Relaxed structures: InGaS2

In InGaS2, every In atom was replaced by Hg or Tl. Each began in the structure of InGaS2, and the atoms and the lattice relaxed within its symmetry.

InGaS2 (I4/mcm), relaxed in mBEEF (VASP):
{"group": "I4/mcm", "cell": {"a": 7.947, "c": 5.946}, "sites": [["Ga", "4b", 0, 0.5, 0.25], ["In", "4c", 0, 0, 0], ["S", "8h", 0.1536, 0.3464, 0.5]]}

HgGaS2 (I4/mcm), unstable to distortion according to a learned potential, relaxed in PBEsol (our DFT code) (doubtful: two programs disagree under PBEsol):
{"group": "I4/mcm", "cell": {"a": 7.647, "c": 5.931}, "sites": [["Ga", "4b", 0, 0.5, 0.25], ["Hg", "4c", 0, 0, 0], ["S", "8h", 0.1617, 0.3383, 0.5]]}

HgGaS2 (I4/mcm), unstable to distortion according to a learned potential, relaxed in mBEEF (VASP):
{"group": "I4/mcm", "cell": {"a": 7.888, "c": 6.018}, "sites": [["Ga", "4b", 0, 0.5, 0.25], ["Hg", "4c", 0, 0, 0], ["S", "8h", 0.1544, 0.3456, 0.5]]}

HgGaS2 (I4/mcm), unstable to distortion according to a learned potential, relaxed in HSE06 (our DFT code):
{"group": "I4/mcm", "cell": {"a": 7.806, "c": 6.017}, "sites": [["Ga", "4b", 0, 0.5, 0.25], ["Hg", "4c", 0, 0, 0], ["S", "8h", 0.1567, 0.3433, 0.5]]}

TlGaS2 (I4/mcm), unstable to distortion according to a learned potential, relaxed in r2SCAN (our DFT code):
{"group": "I4/mcm", "cell": {"a": 8.143, "c": 6.1}, "sites": [["Ga", "4b", 0, 0.5, 0.25], ["S", "8h", 0.1491, 0.3509, 0.5], ["Tl", "4c", 0, 0, 0]]}

TlGaS2 (I4/mcm), unstable to distortion according to a learned potential, relaxed in PBEsol (our DFT code):
{"group": "I4/mcm", "cell": {"a": 8.004, "c": 6.047}, "sites": [["Ga", "4b", 0, 0.5, 0.25], ["S", "8h", 0.1525, 0.3475, 0.5], ["Tl", "4c", 0, 0, 0]]}

TlGaS2 (I4/mcm), unstable to distortion according to a learned potential, relaxed in mBEEF (VASP):
{"group": "I4/mcm", "cell": {"a": 8.347, "c": 6.19}, "sites": [["Ga", "4b", 0, 0.5, 0.25], ["S", "8h", 0.1439, 0.3561, 0.5], ["Tl", "4c", 0, 0, 0]]}

TlGaS2 (I4/mcm), unstable to distortion according to a learned potential, relaxed in HSE06 (our DFT code):
{"group": "I4/mcm", "cell": {"a": 8.196, "c": 6.166}, "sites": [["Ga", "4b", 0, 0.5, 0.25], ["S", "8h", 0.1472, 0.3528, 0.5], ["Tl", "4c", 0, 0, 0]]}

HgGaS2 (I4/mcm), held on the lattice of InGaS2, relaxed in r2SCAN (our DFT code):
{"group": "I4/mcm", "cell": {"a": 7.891, "c": 5.909}, "sites": [["Ga", "4b", 0, 0.5, 0.25], ["Hg", "4c", 0, 0, 0], ["S", "8h", 0.1568, 0.3432, 0.5]]}

HgGaS2 (I4/mcm), held on the lattice of InGaS2, relaxed in PBEsol (our DFT code):
{"group": "I4/mcm", "cell": {"a": 7.778, "c": 5.89}, "sites": [["Ga", "4b", 0, 0.5, 0.25], ["Hg", "4c", 0, 0, 0], ["S", "8h", 0.16, 0.34, 0.5]]}

HgGaS2 (I4/mcm), held on the lattice of InGaS2, relaxed in mBEEF (VASP):
{"group": "I4/mcm", "cell": {"a": 7.947, "c": 5.949}, "sites": [["Ga", "4b", 0, 0.5, 0.25], ["Hg", "4c", 0, 0, 0], ["S", "8h", 0.1543, 0.3457, 0.5]]}

HgGaS2 (I4/mcm), held on the lattice of InGaS2, relaxed in HSE06 (our DFT code):
{"group": "I4/mcm", "cell": {"a": 7.92, "c": 5.917}, "sites": [["Ga", "4b", 0, 0.5, 0.25], ["Hg", "4c", 0, 0, 0], ["S", "8h", 0.1561, 0.3439, 0.5]]}
